Computed properties of TaPdGe (P63mc)

This crystal was built from HfPdGe (P63mc) by replacing Hf by Ta.

Method
The geometry is from r2SCAN (our DFT code, 500 eV cutoff) under symmetry constraints. Values from PBEsol (our DFT code) follow a separate relaxation.

Computing times, on virtual CPUs of a shared AMD EPYC server
Method | k-points | One run
r2SCAN (our DFT code) | 10×10×6 | 38 s on 1 CPU
PBEsol (our DFT code) | 10×10×6 | 30 s on 1 CPU
MVS (VASP) | 10×10×6 | not given
MS2 (GPAW) | 10×10×6 | not given
HSE06 (our DFT code) | 8×8×5 | 57 s on 4 CPUs
PBEsol+DMFT (w2dynamics) | 14×14×8 | not given
One run is the wall time to compute the 6-atom cell from scratch, at fixed geometry with those k-points, plus any analysis of its bands, orbitals and charges, which differs between methods. DMFT's k-points and times are for primitive cells, which can have fewer atoms, and one run covers its bands and all the iterations of its loop.

The plasma energy is the unscreened one, from the bands' slopes on the Fermi surface, which was sampled on a fine grid of its own, and not on the k-mesh. It is not the plasmon's energy, which is shifted by transitions between bands. Among metals that have been measured, Drude fits to optical data mostly come within 10% of such values for simple and noble metals. They are up to about 40% lower for transition metals and their compounds, and lower still for strongly correlated ones. The mean over directions is a root mean square, and can be far from the value in any one direction: here the values in the basal plane and along c differ by a factor of up to 1.8. Spin-orbit coupling can matter with Ta: in tests on metals with 5d elements, it lowered the plasma energy by 5% typically and 17% at most. The product ρλ of resistivity and mean free path follows from the Fermi surface alone, which was sampled on a fine grid of its own, and not on the k-mesh. It assumes one mean free path λ for all electrons, and gives neither ρ nor λ by itself. The smaller it is, the less resistivity a thin film's or wire's surfaces add. As a guide to real films it is rough: among metals that have been measured, fits to resistivity against thickness match it for some, and are larger for most, at times tenfold. The mean over directions is a harmonic one, and can be far from the value in any one direction: here the values in the basal plane and along c differ by a factor of up to 2.7. Spin-orbit coupling can matter with Ta: in tests on W and Pt, it raised ρλ by 10 to 25%.

Structure
The crystal is hexagonal, P63mc (No. 186), with a = 4.327 Å, c = 5.879 Å. Its sites are Ge 2b (2/3, 1/3, 0.257); Pd 2b (1/3, 2/3, 0.201); Ta 2a (0, 0, 0.495).

Stability
At 0 K, PBEsol finds an imaginary vibration in a supercell of 192 atoms, which may only come from too few k-points.

Properties
Property | Method and value
Formation energy (eV/atom) | r2SCAN gives −0.259, PBEsol gives −0.326
Volume per atom (Å³) | r2SCAN gives 15.89, PBEsol gives 15.60
Drude plasma energy (mean over directions), in eV | r2SCAN gives 2.83, PBEsol gives 2.81
Resistivity times mean free path, ρλ (mean over directions), in 10⁻¹⁶ Ω m² | r2SCAN gives 20.3, PBEsol gives 18.8

It has no band gap in r2SCAN. It has none in HSE06 either. Dynamical mean-field theory (PBEsol+DMFT in w2dynamics; U = 5.1 eV and J = 0.7 eV on Pd d) describes the paramagnet at 600 K. Such results depend on U and J. The paramagnet is a Fermi liquid. It has a mass enhancement of 1.0 and no large unscreened d moment.